Relaxed structures: Ba5Nb4O15

In Ba5Nb4O15, every Nb atom was replaced by V or Sb. Each began in the structure of Ba5Nb4O15, and the atoms and the lattice relaxed within its symmetry.

Ba5Nb4O15 (P-3m1), relaxed in r2SCAN+D3(BJ):
{"group": "P-3m1", "cell": {"a": 5.793, "c": 11.768}, "sites": [["Ba", "1a", 0, 0, 0], ["Ba", "2d", "1/3", "2/3", 0.2088], ["Ba", "2d", "1/3", "2/3", 0.5712], ["Nb", "2c", 0, 0, 0.3175], ["Nb", "2d", "1/3", "2/3", 0.8947], ["O", "3e", 0, 0.5, 0], ["O", "6i", 0.1639, 0.3279, 0.3877], ["O", "6i", 0.1693, 0.3387, 0.8077]]}

Ba5V4O15 (P-3m1), unstable to distortion according to a learned potential, relaxed in PBEsol:
{"group": "P-3m1", "cell": {"a": 5.577, "c": 11.396}, "sites": [["Ba", "1a", 0, 0, 0], ["Ba", "2d", "1/3", "2/3", 0.195], ["Ba", "2d", "1/3", "2/3", 0.5853], ["O", "3e", 0, 0.5, 0], ["O", "6i", 0.1579, 0.3157, 0.3849], ["O", "6i", 0.1743, 0.3486, 0.8084], ["V", "2c", 0, 0, 0.3195], ["V", "2d", "1/3", "2/3", 0.892]]}

Ba5V4O15 (P-3m1), unstable to distortion according to a learned potential, relaxed in r2SCAN+D3(BJ):
{"group": "P-3m1", "cell": {"a": 5.607, "c": 11.44}, "sites": [["Ba", "1a", 0, 0, 0], ["Ba", "2d", "1/3", "2/3", 0.1944], ["Ba", "2d", "1/3", "2/3", 0.5853], ["O", "3e", 0, 0.5, 0], ["O", "6i", 0.1568, 0.3136, 0.3846], ["O", "6i", 0.1754, 0.3507, 0.8085], ["V", "2c", 0, 0, 0.32], ["V", "2d", "1/3", "2/3", 0.8916]]}

Ba5Sb4O15 (P-3m1), relaxed in PBEsol:
{"group": "P-3m1", "cell": {"a": 5.791, "c": 11.775}, "sites": [["Ba", "1a", 0, 0, 0], ["Ba", "2d", "1/3", "2/3", 0.2151], ["Ba", "2d", "1/3", "2/3", 0.5663], ["O", "3e", 0, 0.5, 0], ["O", "6i", 0.1657, 0.3315, 0.8084], ["O", "6i", 0.1691, 0.3381, 0.3862], ["Sb", "2c", 0, 0, 0.3135], ["Sb", "2d", "1/3", "2/3", 0.8974]]}

Ba5Sb4O15 (P-3m1), relaxed in r2SCAN+D3(BJ):
{"group": "P-3m1", "cell": {"a": 5.788, "c": 11.785}, "sites": [["Ba", "1a", 0, 0, 0], ["Ba", "2d", "1/3", "2/3", 0.2146], ["Ba", "2d", "1/3", "2/3", 0.5668], ["O", "3e", 0, 0.5, 0], ["O", "6i", 0.1667, 0.3334, 0.8094], ["O", "6i", 0.1677, 0.3354, 0.3848], ["Sb", "2c", 0, 0, 0.3123], ["Sb", "2d", "1/3", "2/3", 0.898]]}

Ba5V4O15 (P-3m1), held on the lattice of Ba5Nb4O15, relaxed in r2SCAN:
{"group": "P-3m1", "cell": {"a": 5.811, "c": 11.822}, "sites": [["Ba", "1a", 0, 0, 0], ["Ba", "2d", "1/3", "2/3", 0.1858], ["Ba", "2d", "1/3", "2/3", 0.5977], ["O", "3e", 0, 0.5, 0], ["O", "6i", 0.1526, 0.3052, 0.3779], ["O", "6i", 0.18, 0.3599, 0.8125], ["V", "2c", 0, 0, 0.3181], ["V", "2d", "1/3", "2/3", 0.8917]]}

Ba5V4O15 (P-3m1), held on the lattice of Ba5Nb4O15, relaxed in PBEsol:
{"group": "P-3m1", "cell": {"a": 5.767, "c": 11.724}, "sites": [["Ba", "1a", 0, 0, 0], ["Ba", "2d", "1/3", "2/3", 0.187], ["Ba", "2d", "1/3", "2/3", 0.5976], ["O", "3e", 0, 0.5, 0], ["O", "6i", 0.1539, 0.3078, 0.3784], ["O", "6i", 0.1786, 0.3573, 0.8122], ["V", "2c", 0, 0, 0.3175], ["V", "2d", "1/3", "2/3", 0.8922]]}

Ba5V4O15 (P-3m1), held on the lattice of Ba5Nb4O15, relaxed in r2SCAN+D3(BJ):
{"group": "P-3m1", "cell": {"a": 5.793, "c": 11.769}, "sites": [["Ba", "1a", 0, 0, 0], ["Ba", "2d", "1/3", "2/3", 0.1868], ["Ba", "2d", "1/3", "2/3", 0.5954], ["O", "3e", 0, 0.5, 0], ["O", "6i", 0.153, 0.3059, 0.379], ["O", "6i", 0.1795, 0.359, 0.8119], ["V", "2c", 0, 0, 0.3186], ["V", "2d", "1/3", "2/3", 0.8915]]}
